Relaxed structures: TiSn3S8

In TiSn3S8, one S atom in 24 (site 7 of 8) was replaced by Cl, Sb or I. All runs used one cell of 36 atoms, in which the atoms and the lattice relaxed.

TiSn3S8 (P3m1), relaxed in rVV10:
{"group": "P3m1", "cell": {"a": 3.672, "c": 23.442}, "sites": [["S", "1a", 0, 0, 0.0015], ["S", "1a", 0, 0, 0.2571], ["S", "1a", 0, 0, 0.4937], ["S", "1a", 0, 0, 0.7476], ["S", "1b", "1/3", "2/3", 0.1305], ["S", "1b", "1/3", "2/3", 0.6227], ["S", "1c", "2/3", "1/3", 0.3701], ["S", "1c", "2/3", "1/3", 0.8767], ["Sn", "1b", "1/3", "2/3", 0.8122], ["Sn", "1c", "2/3", "1/3", 0.066], ["Sn", "1c", "2/3", "1/3", 0.5582], ["Ti", "1b", "1/3", "2/3", 0.3137]]}

TiSn3S8 (P3m1), relaxed in r2SCAN+rVV10:
{"group": "P3m1", "cell": {"a": 3.606, "c": 23.767}, "sites": [["S", "1a", 0, 0, 0.0037], ["S", "1a", 0, 0, 0.2581], ["S", "1a", 0, 0, 0.4956], ["S", "1a", 0, 0, 0.7497], ["S", "1b", "1/3", "2/3", 0.1285], ["S", "1b", "1/3", "2/3", 0.6204], ["S", "1c", "2/3", "1/3", 0.3695], ["S", "1c", "2/3", "1/3", 0.8745], ["Sn", "1b", "1/3", "2/3", 0.8121], ["Sn", "1c", "2/3", "1/3", 0.0661], ["Sn", "1c", "2/3", "1/3", 0.558], ["Ti", "1b", "1/3", "2/3", 0.3139]]}

TiSn3S8 (P3m1), relaxed in HSE06+D3(BJ):
{"group": "P3m1", "cell": {"a": 3.564, "c": 22.899}, "sites": [["S", "1a", 0, 0, 0.2523], ["S", "1a", 0, 0, 0.5063], ["S", "1a", 0, 0, 0.7438], ["S", "1a", 0, 0, 0.9982], ["S", "1b", "1/3", "2/3", 0.1236], ["S", "1b", "1/3", "2/3", 0.6287], ["S", "1c", "2/3", "1/3", 0.3776], ["S", "1c", "2/3", "1/3", 0.8696], ["Sn", "1b", "1/3", "2/3", 0.4419], ["Sn", "1b", "1/3", "2/3", 0.9339], ["Sn", "1c", "2/3", "1/3", 0.1879], ["Ti", "1c", "2/3", "1/3", 0.6862]]}

Cl substituting for S (site 7 of 8) in TiSn3S8 (P3m1), 1 in 24, spin-polarized, relaxed in r2SCAN+D3(BJ):
{"group": "P31m", "cell": {"a": 6.258, "c": 23.643}, "sites": [["Cl", "1a", 0, 0, 0.5086], ["S", "1a", 0, 0, 0.2498], ["S", "1a", 0, 0, 0.7425], ["S", "1a", 0, 0, 0.9962], ["S", "2b", "1/3", "2/3", 0.2501], ["S", "2b", "1/3", "2/3", 0.5061], ["S", "2b", "1/3", "2/3", 0.7425], ["S", "2b", "1/3", "2/3", 0.9962], ["S", "3c", 0, 0.3335, 0.1249], ["S", "3c", 0, 0.3336, 0.6307], ["S", "3c", 0, 0.6667, 0.8712], ["S", "3c", 0, 0.679, 0.3793], ["Sn", "3c", 0, 0.3333, 0.9335], ["Sn", "3c", 0, 0.3496, 0.4405], ["Sn", "3c", 0, 0.6666, 0.1872], ["Ti", "3c", 0, 0.6666, 0.687]]}

Cl substituting for S (site 7 of 8) in TiSn3S8 (P3m1), 1 in 24, spin-polarized, relaxed in rVV10:
{"group": "P31m", "cell": {"a": 6.378, "c": 23.424}, "sites": [["Cl", "1a", 0, 0, 0.5105], ["S", "1a", 0, 0, 0.2514], ["S", "1a", 0, 0, 0.7434], ["S", "1a", 0, 0, 0.9987], ["S", "2b", "1/3", "2/3", 0.252], ["S", "2b", "1/3", "2/3", 0.5075], ["S", "2b", "1/3", "2/3", 0.7436], ["S", "2b", "1/3", "2/3", 0.9987], ["S", "3c", 0, 0.3336, 0.1227], ["S", "3c", 0, 0.334, 0.6306], ["S", "3c", 0, 0.6667, 0.8698], ["S", "3c", 0, 0.6788, 0.3764], ["Sn", "3c", 0, 0.3333, 0.9341], ["Sn", "3c", 0, 0.3498, 0.4395], ["Sn", "3c", 0, 0.6666, 0.1869], ["Ti", "3c", 0, 0.6664, 0.6874]]}

Cl substituting for S (site 7 of 8) in TiSn3S8 (P3m1), 1 in 24, spin-polarized, relaxed in r2SCAN+rVV10:
{"group": "P31m", "cell": {"a": 6.263, "c": 23.717}, "sites": [["Cl", "1a", 0, 0, 0.5083], ["S", "1a", 0, 0, 0.2499], ["S", "1a", 0, 0, 0.7422], ["S", "1a", 0, 0, 0.9964], ["S", "2b", "1/3", "2/3", 0.2502], ["S", "2b", "1/3", "2/3", 0.5057], ["S", "2b", "1/3", "2/3", 0.7423], ["S", "2b", "1/3", "2/3", 0.9964], ["S", "3c", 0, 0.3335, 0.1251], ["S", "3c", 0, 0.3336, 0.6306], ["S", "3c", 0, 0.6667, 0.8716], ["S", "3c", 0, 0.6789, 0.3792], ["Sn", "3c", 0, 0.3333, 0.9338], ["Sn", "3c", 0, 0.3495, 0.4403], ["Sn", "3c", 0, 0.6666, 0.1873], ["Ti", "3c", 0, 0.6666, 0.6868]]}

Sb substituting for S (site 7 of 8) in TiSn3S8 (P3m1), 1 in 24, spin-polarized, relaxed in r2SCAN+D3(BJ):
{"group": "P31m", "cell": {"a": 6.254, "c": 23.926}, "sites": [["S", "1a", 0, 0, 0.2477], ["S", "1a", 0, 0, 0.7452], ["S", "1a", 0, 0, 0.9963], ["S", "2b", "1/3", "2/3", 0.2476], ["S", "2b", "1/3", "2/3", 0.5016], ["S", "2b", "1/3", "2/3", 0.7451], ["S", "2b", "1/3", "2/3", 0.9963], ["S", "3c", 0, 0.3326, 0.6347], ["S", "3c", 0, 0.3332, 0.124], ["S", "3c", 0, 0.6613, 0.3745], ["S", "3c", 0, 0.6666, 0.8727], ["Sb", "1a", 0, 0, 0.5202], ["Sn", "3c", 0, 0.3333, 0.9345], ["Sn", "3c", 0, 0.3345, 0.4368], ["Sn", "3c", 0, 0.6666, 0.1858], ["Ti", "3c", 0, 0.6662, 0.6902]]}

Sb substituting for S (site 7 of 8) in TiSn3S8 (P3m1), 1 in 24, spin-polarized, relaxed in rVV10:
{"group": "P31m", "cell": {"a": 6.374, "c": 23.685}, "sites": [["S", "1a", 0, 0, 0.2496], ["S", "1a", 0, 0, 0.7464], ["S", "1a", 0, 0, 0.9986], ["S", "2b", "1/3", "2/3", 0.2494], ["S", "2b", "1/3", "2/3", 0.5036], ["S", "2b", "1/3", "2/3", 0.7457], ["S", "2b", "1/3", "2/3", 0.9987], ["S", "3c", 0, 0.3308, 0.6341], ["S", "3c", 0, 0.333, 0.1219], ["S", "3c", 0, 0.6605, 0.3717], ["S", "3c", 0, 0.6666, 0.8712], ["Sb", "1a", 0, 0, 0.5228], ["Sn", "3c", 0, 0.3334, 0.9349], ["Sn", "3c", 0, 0.3353, 0.4359], ["Sn", "3c", 0, 0.6666, 0.1856], ["Ti", "3c", 0, 0.6669, 0.6906]]}

Sb substituting for S (site 7 of 8) in TiSn3S8 (P3m1), 1 in 24, spin-polarized, relaxed in r2SCAN+rVV10:
{"group": "P31m", "cell": {"a": 6.259, "c": 24.012}, "sites": [["S", "1a", 0, 0, 0.2476], ["S", "1a", 0, 0, 0.7451], ["S", "1a", 0, 0, 0.9964], ["S", "2b", "1/3", "2/3", 0.2475], ["S", "2b", "1/3", "2/3", 0.5012], ["S", "2b", "1/3", "2/3", 0.745], ["S", "2b", "1/3", "2/3", 0.9964], ["S", "3c", 0, 0.3326, 0.6348], ["S", "3c", 0, 0.3332, 0.1242], ["S", "3c", 0, 0.6613, 0.3744], ["S", "3c", 0, 0.6666, 0.8731], ["Sb", "1a", 0, 0, 0.5197], ["Sn", "3c", 0, 0.3333, 0.9348], ["Sn", "3c", 0, 0.3345, 0.4365], ["Sn", "3c", 0, 0.6666, 0.1859], ["Ti", "3c", 0, 0.6663, 0.6902]]}

I substituting for S (site 7 of 8) in TiSn3S8 (P3m1), 1 in 24, spin-polarized, relaxed in r2SCAN+D3(BJ):
{"group": "P31m", "cell": {"a": 6.278, "c": 24.028}, "sites": [["I", "1a", 0, 0, 0.5191], ["S", "1a", 0, 0, 0.2459], ["S", "1a", 0, 0, 0.7474], ["S", "1a", 0, 0, 0.9967], ["S", "2b", "1/3", "2/3", 0.246], ["S", "2b", "1/3", "2/3", 0.4974], ["S", "2b", "1/3", "2/3", 0.7475], ["S", "2b", "1/3", "2/3", 0.9967], ["S", "3c", 0, 0.3334, 0.1232], ["S", "3c", 0, 0.3347, 0.6378], ["S", "3c", 0, 0.6667, 0.874], ["S", "3c", 0, 0.6742, 0.3736], ["Sn", "3c", 0, 0.3333, 0.9352], ["Sn", "3c", 0, 0.348, 0.434], ["Sn", "3c", 0, 0.6666, 0.1844], ["Ti", "3c", 0, 0.6666, 0.6932]]}

I substituting for S (site 7 of 8) in TiSn3S8 (P3m1), 1 in 24, spin-polarized, relaxed in rVV10:
{"group": "P31m", "cell": {"a": 6.397, "c": 23.824}, "sites": [["I", "1a", 0, 0, 0.5207], ["S", "1a", 0, 0, 0.2473], ["S", "1a", 0, 0, 0.7487], ["S", "1a", 0, 0, 0.9993], ["S", "2b", "1/3", "2/3", 0.2476], ["S", "2b", "1/3", "2/3", 0.4982], ["S", "2b", "1/3", "2/3", 0.7489], ["S", "2b", "1/3", "2/3", 0.9993], ["S", "3c", 0, 0.3335, 0.1209], ["S", "3c", 0, 0.3349, 0.6381], ["S", "3c", 0, 0.6667, 0.8729], ["S", "3c", 0, 0.6741, 0.3703], ["Sn", "3c", 0, 0.3333, 0.9359], ["Sn", "3c", 0, 0.3484, 0.4325], ["Sn", "3c", 0, 0.6666, 0.1839], ["Ti", "3c", 0, 0.6663, 0.6941]]}

I substituting for S (site 7 of 8) in TiSn3S8 (P3m1), 1 in 24, spin-polarized, relaxed in r2SCAN+rVV10:
{"group": "P31m", "cell": {"a": 6.282, "c": 24.105}, "sites": [["I", "1a", 0, 0, 0.5187], ["S", "1a", 0, 0, 0.2458], ["S", "1a", 0, 0, 0.7472], ["S", "1a", 0, 0, 0.9969], ["S", "2b", "1/3", "2/3", 0.246], ["S", "2b", "1/3", "2/3", 0.497], ["S", "2b", "1/3", "2/3", 0.7473], ["S", "2b", "1/3", "2/3", 0.9969], ["S", "3c", 0, 0.3334, 0.1234], ["S", "3c", 0, 0.3346, 0.6378], ["S", "3c", 0, 0.6667, 0.8744], ["S", "3c", 0, 0.6742, 0.3734], ["Sn", "3c", 0, 0.3333, 0.9355], ["Sn", "3c", 0, 0.348, 0.4337], ["Sn", "3c", 0, 0.6666, 0.1844], ["Ti", "3c", 0, 0.6666, 0.6931]]}
